Relaxed structures: In2GaAlP4

In In2GaAlP4, every P atom was replaced by As or Sb. Each began in the structure of In2GaAlP4, and the atoms and the lattice relaxed within its symmetry.

In2GaAlAs4 (Cm), relaxed in PBEsol:
{"group": "Cm", "cell": {"a": 27.191, "b": 4.152, "c": 7.198, "beta": 95.09}, "sites": [["Al", "2a", 0.1267, 0.5, 0.8754], ["Al", "2a", 0.3721, 0.5, 0.63], ["As", "2a", 0.027, 0, 0.3303], ["As", "2a", 0.0353, 0.5, 0.8543], ["As", "2a", 0.1556, 0.5, 0.2068], ["As", "2a", 0.157, 0, 0.7317], ["As", "2a", 0.2806, 0.5, 0.6129], ["As", "2a", 0.2822, 0, 0.0778], ["As", "2a", 0.3992, 0, 0.4818], ["As", "2a", 0.4126, 0.5, 0.9502], ["Ga", "2a", 0.0034, 0, 0.9935], ["Ga", "2a", 0.2485, 0, 0.7516], ["In", "2a", 0.1234, 0, 0.3767], ["In", "2a", 0.2518, 0.5, 0.2535], ["In", "2a", 0.3785, 0, 0.1178], ["In", "2a", 0.4962, 0, 0.5057]]}

In2GaAlAs4 (Cm), held on the lattice of In2GaAlP4, relaxed in PBEsol:
{"group": "Cm", "cell": {"a": 26.219, "b": 4.001, "c": 6.941, "beta": 95.09}, "sites": [["Al", "2a", 0.1277, 0.5, 0.8761], ["Al", "2a", 0.3712, 0.5, 0.6273], ["As", "2a", 0.0254, 0, 0.3328], ["As", "2a", 0.0365, 0.5, 0.8559], ["As", "2a", 0.1563, 0.5, 0.2086], ["As", "2a", 0.1566, 0, 0.7315], ["As", "2a", 0.2801, 0.5, 0.6186], ["As", "2a", 0.2828, 0, 0.0769], ["As", "2a", 0.3969, 0, 0.4765], ["As", "2a", 0.4145, 0.5, 0.9428], ["Ga", "2a", 0.0051, 0, 0.994], ["Ga", "2a", 0.2475, 0, 0.7518], ["In", "2a", 0.1222, 0, 0.3772], ["In", "2a", 0.2532, 0.5, 0.2581], ["In", "2a", 0.3797, 0, 0.1105], ["In", "2a", 0.4943, 0, 0.5111]]}
